Relaxed structures from a DFT study of Si on O's site in ZrO2 (P21/c)

They can include metastable forms and reference structures, such as a clean host or a free molecule. Learned potentials proposed many of the starting structures, and made any amorphous part.

A periodic cell (O47SiZr24, charge -1, atomic moments summing to 0.6 μB), relaxed in r2SCAN:
72
Lattice="6.0144 -5.2253 -5.2696 6.0144 5.2253 -5.2696 3.4302 0 10.5104" pbc="T T T"
O 8.54 0.872 -7.075
Zr 10.348 -0.182 -6.797
Zr 7.343 -2.794 -6.377
Zr 7.369 2.401 -6.383
O 9.072 -1.731 -6.11
O 10.718 1.356 -5.353
O 6.261 -1.251 -5.178
O 11.337 -1.329 -5.162
O 6.271 3.971 -5.175
O 8.057 -3.437 -4.403
O 8.019 1.831 -4.38
Zr 9.817 -2.383 -4.178
Zr 9.813 2.826 -4.131
Zr 6.908 0.215 -3.753
Zr 12.12 0.222 -3.839
O 8.657 -0.83 -3.495
O 5.31 -3.817 -2.799
O 5.329 1.338 -2.766
O 10.458 1.311 -2.736
O 10.975 -1.354 -2.551
O 5.783 -1.297 -2.57
O 5.829 3.81 -2.582
O 7.592 0.741 -1.775
O 12.831 0.809 -1.846
O 2.485 0.886 -1.811
Zr 9.408 -0.235 -1.552
Zr 14.586 -0.222 -1.576
Zr 4.213 -0.175 -1.547
Zr 6.325 -2.698 -1.08
Zr 6.524 2.366 -1.14
Si 7.324 -4.959 -1.01
O 8.429 3.187 -0.995
O 8.223 -1.829 -0.9
O 3.062 -1.725 -0.831
O 10.105 1.217 -0.117
O 4.906 1.281 -0.137
O 10.549 -1.278 0.079
O 5.345 -1.199 0.09
O 12.403 1.74 0.776
O 7.22 1.802 0.811
O 7.056 -3.196 1.017
Zr 9.005 2.812 1.036
Zr 8.923 -2.402 1.058
Zr 0.922 0.204 1.516
Zr 6.086 0.242 1.481
Zr 11.231 0.204 1.512
O 7.876 -0.735 1.711
O 12.975 -0.849 1.78
O 2.725 -0.742 1.782
O 7.814 4.306 1.793
O 9.609 -3.879 2.463
O 4.512 1.342 2.499
O 9.652 1.361 2.486
O 5.086 -1.428 2.666
O 10.117 -1.351 2.707
O 10.152 3.887 2.705
O 6.793 0.851 3.442
Zr 3.635 -0.226 3.714
Zr 8.547 -0.201 3.687
Zr 5.656 -2.904 4.103
Zr 5.653 2.436 4.14
O 7.388 -1.765 4.357
O 7.385 3.48 4.419
O 9.198 -3.946 5.096
O 4.118 1.295 5.132
O 9.2 1.268 5.104
O 4.607 -1.268 5.345
O 6.394 1.764 6.075
Zr 8.102 -2.376 6.306
Zr 8.125 2.832 6.335
Zr 5.195 0.238 6.763
O 6.912 -0.853 7.032

A periodic cell (O47SiZr24, charge +1, atomic moments summing to 0.6 μB), relaxed in r2SCAN:
72
Lattice="6.0144 -5.2253 -5.2696 6.0144 5.2253 -5.2696 3.4302 0 10.5104" pbc="T T T"
O 8.534 0.89 -7.081
Zr 10.268 -0.16 -6.756
Zr 7.356 -2.79 -6.409
Zr 7.336 2.402 -6.366
O 9.09 -1.726 -6.107
O 10.737 1.34 -5.343
O 6.27 -1.253 -5.171
O 11.353 -1.352 -5.133
O 6.234 3.957 -5.14
O 8.08 -3.421 -4.437
O 8.024 1.815 -4.397
Zr 9.808 -2.357 -4.157
Zr 9.814 2.826 -4.145
Zr 12.088 0.238 -3.831
Zr 6.905 0.222 -3.747
O 8.654 -0.811 -3.491
O 5.423 -3.844 -2.777
O 5.326 1.434 -2.752
O 10.457 1.337 -2.729
O 5.796 -1.308 -2.537
O 10.974 -1.324 -2.545
O 6.119 4.059 -2.291
O 12.816 0.83 -1.857
O 7.629 0.8 -1.776
O 2.497 0.886 -1.835
Zr 14.561 -0.19 -1.593
Zr 4.201 -0.242 -1.546
Zr 9.418 -0.216 -1.548
Si 7.192 5.04 -1.158
Zr 6.423 -2.804 -1.066
Zr 6.42 2.249 -1.079
O 8.274 -1.883 -0.941
O 8.118 3.544 -0.87
O 3.024 -1.714 -0.81
O 4.882 1.213 -0.111
O 10.06 1.283 -0.124
O 5.388 -1.279 0.061
O 10.575 -1.242 0.078
O 12.421 1.724 0.778
O 7.249 1.75 0.798
O 7.129 -3.272 0.926
Zr 8.969 -2.397 1.057
Zr 8.998 2.83 1.091
Zr 0.954 0.243 1.404
Zr 6.099 0.193 1.483
Zr 11.238 0.224 1.509
O 7.874 -0.778 1.718
O 7.816 4.372 1.744
O 13.07 -0.844 1.814
O 2.734 -0.746 1.781
O 9.623 -3.872 2.455
O 4.523 1.374 2.488
O 9.655 1.363 2.493
O 5.064 -1.398 2.677
O 10.142 -1.336 2.702
O 10.125 3.891 2.711
O 6.781 0.839 3.433
Zr 8.541 -0.213 3.693
Zr 3.648 -0.143 3.662
Zr 5.657 -2.875 4.124
Zr 5.644 2.445 4.11
O 7.386 -1.759 4.385
O 7.387 3.467 4.375
O 9.21 -3.935 5.071
O 4.087 1.3 5.12
O 9.182 1.26 5.113
O 4.534 -1.272 5.324
O 6.372 1.766 6.043
Zr 8.133 -2.381 6.323
Zr 8.069 2.807 6.284
Zr 5.189 0.222 6.759
O 6.913 -0.867 7.029

A periodic cell (O47SiZr24, charge +3, atomic moments summing to 0.6 μB), relaxed in r2SCAN:
72
Lattice="6.0144 -5.2253 -5.2696 6.0144 5.2253 -5.2696 3.4302 0 10.5104" pbc="T T T"
O 8.491 0.91 -7.096
Zr 10.151 -0.12 -6.83
Zr 7.367 -2.784 -6.412
Zr 7.303 2.426 -6.36
O 9.177 -1.738 -6.103
O 11.624 -1.22 -5.252
O 10.786 1.318 -5.344
O 6.288 -1.26 -5.179
O 6.224 3.969 -5.147
O 8.124 -3.422 -4.418
O 8.033 1.805 -4.409
Zr 9.846 -2.365 -4.19
Zr 9.796 2.83 -4.162
Zr 6.92 0.2 -3.774
Zr 12.067 0.316 -3.699
O 8.696 -0.816 -3.521
O 5.334 1.401 -2.768
O 5.523 -3.876 -2.735
O 10.464 1.371 -2.705
O 11.001 -1.333 -2.598
O 5.8 -1.323 -2.537
O 6.079 4.036 -2.351
O 7.662 0.778 -1.801
O 2.506 0.897 -1.835
O 12.812 0.856 -1.803
Zr 4.193 -0.246 -1.56
Zr 9.432 -0.239 -1.561
Zr 14.558 -0.184 -1.583
Zr 6.44 2.165 -1.124
Si 6.94 4.832 -1.056
Zr 6.433 -2.773 -1.036
O 8.28 -1.895 -0.949
O 3.014 -1.707 -0.793
O 8.111 3.626 -0.845
O 4.898 1.24 -0.12
O 10.046 1.283 -0.114
O 5.391 -1.275 0.067
O 10.572 -1.252 0.051
O 7.255 1.745 0.77
O 12.424 1.735 0.806
O 7.162 -3.309 0.915
Zr 8.993 -2.396 1.064
Zr 8.982 2.836 1.128
Zr 0.947 0.236 1.369
Zr 6.114 0.195 1.496
Zr 11.19 0.236 1.472
O 7.867 -0.804 1.731
O 7.809 4.423 1.744
O 2.686 -0.765 1.831
O 13.04 -0.824 1.782
O 9.635 -3.857 2.474
O 4.492 1.357 2.492
O 9.629 1.373 2.496
O 5.035 -1.356 2.701
O 10.164 -1.323 2.698
O 10.113 3.901 2.716
O 6.782 0.842 3.423
Zr 3.633 -0.18 3.656
Zr 8.544 -0.212 3.697
Zr 5.64 2.426 4.103
Zr 5.649 -2.838 4.179
O 7.383 -1.742 4.421
O 7.386 3.455 4.363
O 9.24 -3.927 5.081
O 4.048 1.264 5.113
O 9.18 1.264 5.116
O 4.506 -1.284 5.325
O 6.349 1.766 6.036
Zr 8.14 -2.378 6.33
Zr 8.047 2.796 6.276
Zr 5.183 0.22 6.768
O 6.908 -0.874 7.04

A periodic cell (O47SiZr24, charge +6), relaxed in r2SCAN:
72
Lattice="6.0144 -5.2253 -5.2696 6.0144 5.2253 -5.2696 3.4302 0 10.5104" pbc="T T T"
O 8.502 0.869 -7.117
Zr 10.205 -0.198 -6.857
Zr 7.311 2.363 -6.38
O 9.039 -1.734 -6
O 10.826 1.269 -5.368
O 11.553 -1.171 -5.294
O 6.291 -1.283 -5.209
O 6.193 3.892 -5.166
O 8.092 1.59 -4.468
Zr 10.168 -2.331 -4.434
Zr 9.747 2.787 -4.187
Zr 6.81 0.158 -3.789
Zr 12.14 0.285 -3.761
O 8.465 -1.96 -3.359
O 5.355 1.286 -2.79
O 5.316 -3.949 -2.726
O 10.513 1.347 -2.743
O 10.915 -1.29 -2.595
O 5.804 3.833 -2.579
O 5.779 -1.378 -2.543
O 7.746 -4.141 -2.021
Si 8.886 -2.937 -2.03
O 7.732 0.742 -1.936
O 12.915 0.964 -1.893
O 2.516 0.916 -1.734
Zr 14.601 -0.194 -1.573
Zr 4.197 -0.244 -1.527
Zr 9.536 -0.031 -1.478
Zr 6.584 2.307 -1.215
Zr 6.219 -2.81 -1.073
O 8.247 -1.787 -0.969
O 8.239 3.445 -0.89
O 3.018 -1.766 -0.801
O 9.783 -3.662 -0.583
O 4.945 1.269 -0.18
O 10.114 1.366 -0.121
O 5.339 -1.285 0.084
O 10.508 -1.199 0.069
O 7.23 -3.47 0.68
O 7.219 1.749 0.739
O 12.478 1.701 0.736
Zr 8.963 -2.373 1.071
Zr 8.954 2.851 1.104
Zr 0.759 0.003 1.543
Zr 6.079 0.181 1.462
Zr 11.218 0.256 1.492
O 7.756 -0.861 1.701
O 2.569 -0.86 1.789
O 12.881 -0.944 1.825
O 7.781 4.346 1.828
O 9.654 -3.865 2.4
O 4.193 1.442 2.396
O 9.6 1.362 2.482
O 4.946 -1.33 2.696
O 10.052 -1.305 2.669
O 10.119 3.891 2.736
O 6.697 0.889 3.344
Zr 3.435 -0.376 3.7
Zr 8.497 -0.162 3.673
Zr 10.726 -2.714 3.978
Zr 5.716 -2.791 4.137
Zr 5.729 2.494 4.114
O 7.389 -1.692 4.438
O 7.351 3.558 4.45
O 9.128 1.238 5.127
O 9.5 -3.938 5.189
O 4.513 -1.147 5.359
O 6.225 1.741 5.996
Zr 8.143 -2.416 6.326
Zr 8.035 2.771 6.343
Zr 5.259 0.143 6.855
O 6.931 -0.904 7.087

A periodic cell (O47SiZr24, charge +5, atomic moments summing to 0.5 μB), relaxed in r2SCAN:
72
Lattice="6.0144 -5.2253 -5.2696 6.0144 5.2253 -5.2696 3.4302 0 10.5104" pbc="T T T"
O 8.537 0.9 -7.15
Zr 10.239 -0.204 -6.884
Zr 7.322 2.353 -6.39
O 9.004 -1.653 -6.039
O 10.836 1.251 -5.382
O 11.503 -1.219 -5.298
O 6.273 -1.301 -5.168
O 6.227 3.904 -5.182
Zr 10.042 -2.367 -4.47
O 8.106 1.571 -4.481
Zr 9.742 2.789 -4.179
Zr 6.828 0.148 -3.769
Zr 12.119 0.244 -3.772
O 8.522 -1.748 -3.216
O 5.341 -3.932 -2.754
O 5.362 1.294 -2.793
O 10.5 1.333 -2.758
O 10.957 -1.301 -2.581
O 5.836 3.858 -2.596
O 5.771 -1.371 -2.519
O 7.75 -4.102 -2.022
Si 8.892 -2.903 -1.992
O 7.733 0.765 -1.923
O 12.893 0.941 -1.903
O 2.535 0.914 -1.798
Zr 14.598 -0.206 -1.597
Zr 4.2 -0.244 -1.519
Zr 9.526 -0.061 -1.5
Zr 6.567 2.333 -1.213
Zr 6.219 -2.81 -1.056
O 8.227 -1.792 -0.89
O 8.225 3.466 -0.873
O 3.019 -1.759 -0.795
O 9.791 -3.66 -0.565
O 4.961 1.262 -0.184
O 10.104 1.35 -0.135
O 5.339 -1.29 0.103
O 10.505 -1.211 0.077
O 7.223 -3.49 0.702
O 7.243 1.728 0.733
O 12.449 1.707 0.731
Zr 8.962 -2.381 1.107
Zr 8.965 2.841 1.094
Zr 0.811 0.105 1.456
Zr 6.086 0.194 1.464
Zr 11.213 0.242 1.496
O 7.749 -0.873 1.729
O 2.567 -0.898 1.816
O 12.896 -0.941 1.8
O 7.775 4.328 1.805
O 9.656 -3.893 2.393
O 4.16 1.462 2.405
O 9.602 1.348 2.483
O 4.945 -1.332 2.701
O 10.059 -1.318 2.706
O 10.127 3.876 2.717
O 6.698 0.889 3.343
Zr 3.423 -0.371 3.69
Zr 8.511 -0.182 3.688
Zr 10.747 -2.784 4.047
Zr 5.706 -2.808 4.126
Zr 5.742 2.496 4.113
O 7.37 -1.693 4.437
O 7.375 3.542 4.443
O 9.354 -3.964 5.128
O 9.149 1.233 5.124
O 4.511 -1.154 5.345
O 6.258 1.738 5.989
Zr 8.121 -2.415 6.332
Zr 8.08 2.791 6.338
Zr 5.264 0.153 6.824
O 6.925 -0.912 7.09

A periodic cell (O47SiZr24, charge -4), relaxed in r2SCAN:
72
Lattice="6.0144 -5.2253 -5.2696 6.0144 5.2253 -5.2696 3.4302 0 10.5104" pbc="T T T"
O 8.545 0.912 -7.103
Zr 10.279 -0.233 -6.791
Zr 7.339 -2.83 -6.425
Zr 7.334 2.401 -6.392
O 9.091 -1.744 -6.078
O 10.683 1.22 -5.302
O 11.417 -1.323 -5.17
O 6.232 3.979 -5.188
O 6.268 -1.313 -5.101
O 8.261 -3.714 -4.748
O 8.034 1.777 -4.492
Zr 9.82 -2.505 -4.151
Zr 9.783 2.786 -4.123
Zr 6.896 0.242 -3.754
Zr 12.005 0.169 -3.771
Zr 7.012 -4.845 -3.541
O 8.657 -0.818 -3.548
O 5.32 1.381 -2.801
O 5.214 -3.85 -2.729
O 10.444 1.291 -2.707
O 11.064 -1.35 -2.575
O 5.732 -1.253 -2.512
O 5.83 3.891 -2.543
O 2.553 0.962 -1.964
O 7.72 1.014 -1.966
Si 8.422 -3.297 -1.909
O 12.825 0.824 -1.817
Zr 9.313 -0.349 -1.571
Zr 14.589 -0.189 -1.551
Zr 4.194 -0.174 -1.527
Zr 6.497 2.41 -1.159
Zr 11.639 2.288 -1.106
Zr 6.235 -2.767 -1.024
O 2.999 -1.689 -0.811
O 8.224 3.513 -0.781
O 7.726 -1.061 -0.449
O 4.987 1.274 -0.22
O 10.054 1.201 -0.121
O 10.54 -1.328 0.078
O 5.189 -1.23 0.16
Zr 8.808 -2.534 0.7
O 7.308 1.714 0.755
O 12.392 1.673 0.799
O 6.972 -3.379 0.929
Zr 8.986 2.839 1.088
Zr 6.297 0.086 1.415
Zr 11.16 0.16 1.516
O 12.928 -0.902 1.78
O 7.819 4.396 1.756
O 2.572 -0.961 1.945
O 7.916 -1.03 1.96
O 4.799 1.215 2.359
O 9.613 -3.857 2.451
O 9.633 1.361 2.495
O 5.077 -1.45 2.71
O 10.12 3.906 2.716
O 10.272 -1.246 2.849
O 6.935 0.847 3.405
Zr 3.543 -0.372 3.691
Zr 8.581 -0.297 3.753
Zr 5.638 2.352 4.058
O 7.367 3.482 4.362
O 7.337 -1.762 4.492
O 9.203 -3.91 5.138
O 4.193 1.121 5.142
O 9.215 1.246 5.117
O 4.59 -1.369 5.392
O 6.447 1.708 5.981
Zr 8.13 2.873 6.297
Zr 8.087 -2.404 6.371
Zr 5.21 0.234 6.751
O 6.87 -0.914 7.075

A periodic cell (O47SiZr24, charge -3, atomic moments summing to 0.7 μB), relaxed in r2SCAN:
72
Lattice="6.0144 -5.2253 -5.2696 6.0144 5.2253 -5.2696 3.4302 0 10.5104" pbc="T T T"
O 8.538 0.906 -7.11
Zr 10.242 -0.241 -6.789
Zr 7.334 -2.828 -6.423
Zr 7.337 2.404 -6.398
O 9.077 -1.742 -6.074
O 10.732 1.222 -5.328
O 11.418 -1.295 -5.17
O 6.243 3.987 -5.174
O 6.269 -1.311 -5.1
O 8.271 -3.729 -4.747
O 8.049 1.775 -4.502
Zr 9.823 -2.5 -4.148
Zr 9.781 2.788 -4.126
Zr 6.903 0.25 -3.758
Zr 11.999 0.162 -3.747
Zr 7 -4.871 -3.607
O 8.666 -0.799 -3.556
O 5.329 1.394 -2.798
O 5.261 -3.863 -2.706
O 10.455 1.292 -2.718
O 11.051 -1.356 -2.561
O 5.731 -1.243 -2.51
O 5.831 3.92 -2.528
O 2.55 0.971 -1.966
O 7.726 1.028 -1.967
Si 8.419 -3.275 -1.921
O 12.833 0.833 -1.822
Zr 9.296 -0.342 -1.57
Zr 14.587 -0.194 -1.551
Zr 4.19 -0.156 -1.523
Zr 6.501 2.424 -1.158
Zr 11.646 2.293 -1.104
Zr 6.223 -2.726 -1.037
O 3.007 -1.689 -0.814
O 8.218 3.56 -0.783
O 7.728 -1.045 -0.416
O 4.991 1.29 -0.22
O 10.06 1.2 -0.132
O 10.511 -1.346 0.065
O 5.195 -1.225 0.163
O 7.315 1.722 0.744
Zr 8.82 -2.527 0.764
O 12.403 1.666 0.801
O 7.002 -3.42 0.885
Zr 8.986 2.845 1.087
Zr 6.305 0.095 1.409
Zr 11.153 0.159 1.503
O 12.918 -0.907 1.786
O 7.806 4.378 1.778
O 2.579 -0.954 1.933
O 7.884 -1.065 1.989
O 4.791 1.204 2.363
O 9.608 -3.858 2.455
O 9.634 1.357 2.486
O 5.069 -1.451 2.712
O 10.12 3.907 2.717
O 10.252 -1.26 2.824
O 6.947 0.858 3.393
Zr 3.559 -0.357 3.691
Zr 8.584 -0.293 3.761
Zr 5.653 2.341 4.062
O 7.369 3.486 4.377
O 7.337 -1.755 4.509
O 9.211 -3.915 5.148
O 4.203 1.12 5.149
O 9.222 1.255 5.116
O 4.592 -1.37 5.389
O 6.453 1.706 5.982
Zr 8.128 2.873 6.305
Zr 8.085 -2.4 6.375
Zr 5.214 0.231 6.751
O 6.875 -0.912 7.081

A periodic cell (O47SiZr24, charge +6), relaxed in r2SCAN:
72
Lattice="6.0144 -5.2253 -5.2696 6.0144 5.2253 -5.2696 3.4302 0 10.5104" pbc="T T T"
O 8.519 0.832 -7.039
Zr 10.216 -0.279 -6.779
Zr 7.301 -2.751 -6.386
Zr 7.36 2.405 -6.413
O 9.108 -1.857 -6.004
O 11.498 -1.267 -5.204
O 6.297 -1.216 -5.183
O 10.745 1.204 -5.197
O 6.208 3.936 -5.201
O 7.991 1.875 -4.364
Zr 10.113 -2.454 -4.245
Zr 9.709 2.874 -4.063
O 7.981 -3.299 -3.923
Zr 6.794 0.395 -3.837
Zr 12.08 0.162 -3.674
O 8.598 -0.882 -3.505
Si 7.682 -2.087 -2.889
O 6.131 -1.531 -2.654
O 5.309 1.301 -2.736
O 10.458 1.335 -2.67
O 10.951 -1.338 -2.571
O 5.837 3.825 -2.565
O 5.606 -4.007 -2.486
O 12.865 0.907 -1.864
O 7.651 0.762 -1.794
Zr 14.555 -0.235 -1.554
O 2.452 0.827 -1.63
Zr 4.148 -0.143 -1.484
Zr 9.478 -0.089 -1.52
O 8.177 -2.277 -1.351
Zr 6.584 2.392 -1.132
Zr 6.128 -2.855 -0.777
O 3.1 -1.778 -0.763
O 8.265 3.563 -0.843
O 4.969 1.276 -0.106
O 10.108 1.274 -0.096
O 10.374 -1.3 0.046
O 5.339 -1.252 0.129
O 7.27 -3.614 0.678
O 12.449 1.691 0.816
O 7.269 1.762 0.794
Zr 9.02 -2.517 1.117
Zr 8.995 2.836 1.107
Zr 0.779 0.03 1.483
Zr 6.15 0.222 1.531
Zr 11.198 0.187 1.52
O 7.806 -0.955 1.692
O 12.933 -0.88 1.843
O 7.793 4.322 1.844
O 2.597 -0.698 1.932
O 9.662 -3.892 2.522
O 4.518 1.328 2.524
O 9.648 1.322 2.491
O 4.987 -1.37 2.748
O 10.125 -1.381 2.699
O 10.141 3.875 2.723
O 6.82 0.846 3.434
Zr 8.56 -0.195 3.68
Zr 3.606 -0.273 3.784
Zr 5.669 -2.85 4.175
Zr 5.624 2.392 4.16
O 7.404 -1.75 4.452
O 7.279 3.529 4.469
O 9.157 1.31 5.091
O 9.278 -3.944 5.193
O 4.05 1.212 5.168
O 4.625 -1.29 5.386
O 6.321 1.742 6.108
Zr 8.08 -2.416 6.272
Zr 8.028 2.812 6.338
Zr 5.223 0.17 6.818
O 7.044 -0.859 7.141

A periodic cell (O47SiZr24, charge +6), relaxed in r2SCAN:
72
Lattice="6.0144 -5.2253 -5.2696 6.0144 5.2253 -5.2696 3.4302 0 10.5104" pbc="T T T"
O 8.604 0.905 -7.142
Zr 10.265 -0.216 -6.835
Zr 7.328 -2.801 -6.376
Zr 7.363 2.375 -6.394
O 9.063 -1.748 -6.114
O 10.888 1.325 -5.362
O 6.249 -1.282 -5.163
O 11.355 -1.229 -5.19
O 6.207 3.934 -5.228
O 8.053 1.769 -4.481
O 8.071 -3.533 -4.403
Zr 9.781 2.805 -4.262
Zr 9.735 -2.386 -4.215
Zr 6.88 0.24 -3.772
Zr 11.737 0.201 -3.68
O 8.609 -0.834 -3.465
O 5.275 1.369 -2.772
O 5.627 -3.907 -2.671
O 10.363 1.352 -2.719
O 5.769 -1.289 -2.565
O 10.907 -1.33 -2.559
O 5.826 3.871 -2.612
O 12.804 0.825 -1.971
O 2.46 0.87 -1.856
O 7.633 0.971 -1.81
Zr 4.199 -0.157 -1.561
Zr 14.587 -0.165 -1.582
Zr 9.284 -0.224 -1.539
Zr 6.371 2.454 -1.182
Zr 6.333 -2.614 -1.113
O 7.899 4.568 -0.98
O 8.192 -1.87 -0.885
O 3.048 -1.712 -0.84
O 4.938 1.327 -0.155
O 10.073 1.205 -0.102
O 5.394 -1.211 0.032
O 10.527 -1.345 0.061
O 7.277 -3.706 0.634
O 12.443 1.688 0.749
O 7.308 1.93 0.694
Zr 9.042 -2.284 1.125
Zr 9.138 2.634 1.14
Zr 0.847 0.104 1.388
Zr 6.18 0.319 1.393
Zr 11.28 0.164 1.502
O 7.93 4.487 1.567
O 12.974 -0.901 1.749
O 7.831 -0.821 1.693
O 2.654 -0.851 1.828
O 9.584 -3.86 2.465
O 9.679 1.296 2.526
O 4.504 1.355 2.481
O 5.142 -1.451 2.563
O 10.123 -1.328 2.719
O 10.097 3.863 2.677
O 6.786 0.855 3.347
Zr 3.776 -0.299 3.41
Zr 8.526 -0.226 3.733
Zr 5.689 -2.903 4.146
Zr 5.707 2.468 4.077
O 7.378 3.467 4.263
O 7.373 -1.77 4.409
O 9.184 -3.985 5.114
O 9.165 1.255 5.108
O 4.438 -1.38 5.222
O 3.669 1.017 5.208
Si 2.229 0.249 5.59
O 6.238 1.739 5.954
Zr 8.133 -2.407 6.325
Zr 8.073 2.776 6.289
Zr 5.236 0.158 6.802
O 6.906 -0.896 7.029

A periodic cell (O47SiZr24, charge +3, atomic moments summing to 0.6 μB), relaxed in r2SCAN:
72
Lattice="6.0144 -5.2253 -5.2696 6.0144 5.2253 -5.2696 3.4302 0 10.5104" pbc="T T T"
O 8.545 0.888 -7.094
Zr 10.286 -0.203 -6.835
Zr 7.339 -2.818 -6.338
Zr 7.34 2.355 -6.344
O 9.085 -1.683 -6.017
O 11.563 -1.234 -5.264
O 10.833 1.225 -5.308
O 6.261 -1.295 -5.124
O 6.245 3.918 -5.141
Zr 10.113 -2.343 -4.39
O 8.092 1.648 -4.396
O 8.174 -3.481 -4.315
Zr 9.77 2.821 -4.114
Zr 6.876 0.158 -3.709
Zr 12.128 0.239 -3.721
O 8.576 -1.287 -3.28
O 5.333 -3.947 -2.709
O 5.384 1.304 -2.729
O 10.493 1.339 -2.701
Si 8.315 -2.907 -2.56
O 11.066 -1.3 -2.595
O 5.772 -1.352 -2.494
O 5.849 3.848 -2.548
O 7.734 0.759 -1.81
O 2.542 0.915 -1.771
O 12.872 0.903 -1.84
Zr 4.209 -0.243 -1.509
Zr 9.515 -0.202 -1.507
Zr 14.569 -0.237 -1.534
Zr 6.59 2.346 -1.16
Zr 6.307 -2.852 -1.035
O 8.363 -1.975 -0.97
O 8.247 3.485 -0.817
O 3.029 -1.74 -0.734
O 10.086 1.242 -0.086
O 4.96 1.256 -0.086
O 5.37 -1.299 0.128
O 10.542 -1.298 0.106
O 7.262 -3.496 0.767
O 7.25 1.737 0.793
O 12.428 1.69 0.787
Zr 9.024 -2.493 1.109
Zr 8.989 2.814 1.136
Zr 0.843 0.132 1.522
Zr 6.177 0.125 1.475
Zr 11.214 0.207 1.547
O 7.844 -0.883 1.708
O 12.921 -0.928 1.822
O 7.83 4.356 1.815
O 2.587 -0.858 1.917
O 9.653 -3.897 2.547
O 9.608 1.319 2.536
O 4.953 -1.301 2.741
O 3.964 1.651 2.694
O 10.095 -1.364 2.77
O 10.134 3.856 2.764
O 6.65 0.839 3.369
Zr 8.531 -0.219 3.736
Zr 3.451 -0.292 3.802
Zr 5.652 -2.844 4.185
Zr 5.636 2.42 4.206
O 7.358 3.464 4.446
O 7.361 -1.721 4.451
O 9.26 -3.971 5.168
O 4.062 1.203 5.213
O 9.181 1.22 5.152
O 4.56 -1.315 5.4
O 6.386 1.7 6.063
Zr 8.105 -2.415 6.373
Zr 8.101 2.791 6.368
Zr 5.203 0.183 6.823
O 6.907 -0.916 7.116

A periodic cell (O47SiZr24, charge +3, atomic moments summing to 0.6 μB), relaxed in r2SCAN:
72
Lattice="6.0144 -5.2253 -5.2696 6.0144 5.2253 -5.2696 3.4302 0 10.5104" pbc="T T T"
O 8.504 0.904 -7.094
Zr 10.158 -0.148 -6.801
Zr 7.353 -2.791 -6.409
Zr 7.309 2.414 -6.362
O 9.136 -1.739 -6.098
O 10.797 1.314 -5.355
O 6.28 -1.265 -5.168
O 11.521 -1.265 -5.209
O 6.224 3.958 -5.147
O 8.118 -3.442 -4.426
O 8.039 1.795 -4.416
Zr 9.839 -2.362 -4.182
Zr 9.796 2.821 -4.162
Zr 6.914 0.206 -3.763
Zr 12.06 0.284 -3.725
O 8.68 -0.822 -3.509
O 5.33 1.418 -2.759
O 5.542 -3.871 -2.732
O 10.463 1.358 -2.716
O 10.987 -1.337 -2.577
O 5.794 -1.309 -2.529
O 6.089 4.052 -2.326
O 7.659 0.801 -1.798
O 12.81 0.842 -1.819
O 2.499 0.893 -1.837
Zr 4.185 -0.239 -1.555
Zr 9.425 -0.233 -1.555
Zr 14.551 -0.194 -1.588
Zr 6.426 2.188 -1.103
Si 7.004 4.879 -1.105
Zr 6.424 -2.748 -1.035
O 8.272 -1.891 -0.946
O 3.013 -1.707 -0.789
O 8.111 3.64 -0.828
O 4.895 1.231 -0.115
O 10.052 1.278 -0.114
O 5.387 -1.276 0.072
O 10.566 -1.259 0.062
O 7.263 1.741 0.772
O 12.432 1.719 0.801
O 7.162 -3.328 0.904
Zr 8.987 -2.404 1.068
Zr 8.993 2.829 1.129
Zr 0.943 0.231 1.356
Zr 6.12 0.197 1.495
Zr 11.2 0.225 1.481
O 7.862 -0.813 1.734
O 7.802 4.4 1.748
O 2.684 -0.783 1.844
O 13.052 -0.837 1.798
O 9.627 -3.868 2.471
O 4.494 1.35 2.492
O 9.635 1.363 2.498
O 5.049 -1.371 2.695
O 10.156 -1.329 2.704
O 10.113 3.893 2.715
O 6.779 0.837 3.426
Zr 3.664 -0.194 3.652
Zr 8.541 -0.219 3.702
Zr 5.632 2.425 4.106
Zr 5.659 -2.859 4.171
O 7.383 -1.752 4.422
O 7.377 3.453 4.367
O 9.228 -3.938 5.081
O 4.045 1.255 5.112
O 9.18 1.259 5.118
O 4.518 -1.293 5.323
O 6.345 1.758 6.036
Zr 8.137 -2.383 6.336
Zr 8.04 2.788 6.271
Zr 5.181 0.214 6.768
O 6.906 -0.88 7.044

A periodic cell (O47SiZr24, charge +1, atomic moments summing to 0.6 μB), relaxed in r2SCAN:
72
Lattice="6.0144 -5.2253 -5.2696 6.0144 5.2253 -5.2696 3.4302 0 10.5104" pbc="T T T"
O 8.522 0.827 -7.069
Zr 10.231 -0.289 -6.782
Zr 7.367 2.365 -6.381
Zr 7.349 -2.849 -6.346
O 9.097 -1.814 -6.075
O 10.781 1.217 -5.32
O 11.469 -1.271 -5.2
O 6.255 3.942 -5.173
O 6.284 -1.31 -5.122
O 8.122 -3.57 -4.432
O 8.017 1.831 -4.394
Zr 9.897 -2.434 -4.152
Zr 9.76 2.822 -4.106
Zr 12.078 0.175 -3.763
Zr 6.931 0.201 -3.739
O 8.741 -0.711 -3.583
O 5.364 -3.947 -2.687
O 5.347 1.347 -2.747
O 10.508 1.316 -2.732
O 11.102 -1.349 -2.556
O 5.767 -1.329 -2.506
O 5.855 3.882 -2.537
Si 8.422 -3.033 -2.129
O 12.875 0.874 -1.873
O 7.686 0.822 -1.798
O 2.497 0.853 -1.813
Zr 14.565 -0.255 -1.572
Zr 9.452 -0.234 -1.611
Zr 4.221 -0.177 -1.522
Zr 6.521 2.386 -1.13
Zr 6.159 -2.792 -1.02
O 8.12 -1.822 -0.861
O 3.09 -1.769 -0.801
O 8.24 3.533 -0.829
O 10.1 1.22 -0.144
O 4.963 1.276 -0.147
O 10.484 -1.333 0.066
O 5.333 -1.252 0.155
O 7.229 -3.57 0.698
O 7.299 1.724 0.774
O 12.426 1.678 0.81
Zr 8.98 -2.473 1.117
Zr 9.008 2.809 1.09
Zr 0.828 0.157 1.482
Zr 6.164 0.199 1.485
Zr 11.203 0.166 1.501
O 7.827 -0.965 1.806
O 12.94 -0.925 1.803
O 7.825 4.324 1.794
O 2.596 -0.834 1.906
O 9.632 -3.911 2.503
O 4.694 1.218 2.465
O 9.653 1.307 2.483
O 5.004 -1.416 2.743
O 10.153 -1.39 2.732
O 10.14 3.85 2.73
O 6.904 0.846 3.435
Zr 3.543 -0.315 3.741
Zr 8.584 -0.255 3.733
Zr 5.669 2.357 4.118
Zr 5.673 -2.893 4.161
O 7.366 3.467 4.433
O 7.39 -1.769 4.462
O 9.201 -3.985 5.147
O 4.063 1.227 5.132
O 9.221 1.234 5.124
O 4.596 -1.317 5.381
O 6.383 1.71 6.054
Zr 8.11 2.792 6.339
Zr 8.104 -2.406 6.362
Zr 5.21 0.19 6.781
O 6.917 -0.893 7.072
